Relaxed structures: Fe4CoPtNi2

In Fe4CoPtNi2, every Fe atom was replaced by Cu, Mo or Ru. Each began in the structure of Fe4CoPtNi2, and the atoms and the lattice relaxed within its symmetry.

Mo4CoPtNi2 (P4/mmm), held on the lattice of Fe4CoPtNi2, relaxed in PBEsol (VASP):
{"group": "P4/mmm", "cell": {"a": 3.597, "c": 7.083}, "sites": [["Co", "1b", 0, 0, 0.5], ["Mo", "4i", 0, 0.5, 0.2641], ["Ni", "1c", 0.5, 0.5, 0], ["Ni", "1d", 0.5, 0.5, 0.5], ["Pt", "1a", 0, 0, 0]]}
